Relaxed structures: Cu3Se2

Biaxial strain was applied to Cu3Se2 in the (0001) plane. Positive strain is tensile. The atoms and the rest of the lattice relaxed, so that the only stress is the imposed one.

Cu3Se2 (R32), +1.2% biaxial strain in the (0001) plane, relaxed in r2SCAN:
{"group": "R32", "cell": {"a": 6.337, "c": 7.309}, "sites": [["Cu", "9d", 0, 0.2479, 0], ["Se", "6c", 0, 0, 0.2663]]}

Cu3Se2 (R32), +1.2% biaxial strain in the (0001) plane, relaxed in PBEsol:
{"group": "R32", "cell": {"a": 6.297, "c": 7.14}, "sites": [["Cu", "9d", 0, 0.2452, 0], ["Se", "6c", 0, 0, 0.2729]]}

Cu3Se2 (R32), +2.4% biaxial strain in the (0001) plane, relaxed in r2SCAN:
{"group": "R32", "cell": {"a": 6.412, "c": 7.216}, "sites": [["Cu", "9d", 0, 0.2492, 0], ["Se", "6c", 0, 0, 0.2658]]}

Cu3Se2 (R32), +2.4% biaxial strain in the (0001) plane, relaxed in PBEsol:
{"group": "R32", "cell": {"a": 6.372, "c": 7.059}, "sites": [["Cu", "9d", 0, 0.2463, 0], ["Se", "6c", 0, 0, 0.2723]]}

Cu3Se2 (R32), +3.6% biaxial strain in the (0001) plane, relaxed in r2SCAN:
{"group": "R32", "cell": {"a": 6.487, "c": 7.137}, "sites": [["Cu", "9d", 0, 0.2502, 0], ["Se", "6c", 0, 0, 0.265]]}

Cu3Se2 (R32), +3.6% biaxial strain in the (0001) plane, relaxed in PBEsol:
{"group": "R32", "cell": {"a": 6.446, "c": 6.986}, "sites": [["Cu", "9d", 0, 0.2472, 0], ["Se", "6c", 0, 0, 0.2715]]}

Cu3Se2 (R32), +3.6% biaxial strain in the (0001) plane, other dimensions held, relaxed in r2SCAN:
{"group": "R32", "cell": {"a": 6.487, "c": 7.425}, "sites": [["Cu", "9d", 0, 0.2523, 0], ["Se", "6c", 0, 0, 0.2586]]}

Cu3Se2 (R32), +3.6% biaxial strain in the (0001) plane, other dimensions held, relaxed in PBEsol:
{"group": "R32", "cell": {"a": 6.446, "c": 7.24}, "sites": [["Cu", "9d", 0, 0.2489, 0], ["Se", "6c", 0, 0, 0.2656]]}
